Pt5CuZn4 (P4/mmm)

Pt5CuZn4 was built from Pt5NiZn4 (P4/mmm) by replacing Ni by Pd, then replacing Pd by Cu.

VASP relaxed the cell in r2SCAN, with PBE PAW potentials (Cu, Zn, Pt), a 500 eV cutoff, Gaussian smearing of 0.1 eV. A copy was also relaxed with PBEsol (VASP) and the machine-learned potential PET-OMat-S.

Computing times, on virtual CPUs of a shared Intel Xeon server
Method | k-points | One run
r2SCAN (VASP) | 12×12×2 | not given
r2SCAN (GPAW) | 12×12×2 | 3 min on 8 CPUs
PBEsol (VASP) | 12×12×2 | not given
MS0 (VASP) | 12×12×2 | not given
RPA@PBEsol (VASP) | n/a | not given
PET-OMat-S | n/a | under 1 s on 1 CPU
One run is the wall time to compute the 10-atom cell from scratch, at fixed geometry with those k-points, plus any analysis of its bands, orbitals and charges, which differs between methods. The RPA's time for a cell covers about twenty starts of its program, on the primitive cell and several k-meshes, which count as one run.

The density of states is a broadened average over interpolated bands, and can be 20% or more from the value at the Fermi level itself.

Method | Formation energy (eV/atom) | Volume per atom (Å³) | Bulk modulus (GPa) | Density of states at E_F (states/eV per atom)
r2SCAN | −0.539 | 14.06 | n/a | 0.26
PBEsol | −0.480 | 13.83 | n/a | 0.27
PET-OMat-S | −0.488 | 14.44 | 175 | n/a

It has no band gap in r2SCAN.

At 0 K, PET-OMat-S finds no imaginary vibration in a supercell of 40 atoms. The RPA's numerical error is about 5 meV per atom in a crystal with a clear gap and 15 in one without (40 in a magnetic metal), or at times three times that, so it doesn't resolve smaller differences. In RPA@PBEsol (VASP), at the r2SCAN geometry and so with some strain energy, this crystal's formation energy from the elements is −0.538 eV/atom.

Tetragonal, P4/mmm (No. 123), with a = 2.855 Å, c = 17.245 Å
Cu 1a (0, 0, 0)
Zn 2g (0, 0, 0.1966), 2g (0, 0, 0.3991)
Pt 1d (1/2, 1/2, 1/2), 2h (1/2, 1/2, 0.0981), 2h (1/2, 1/2, 0.2985)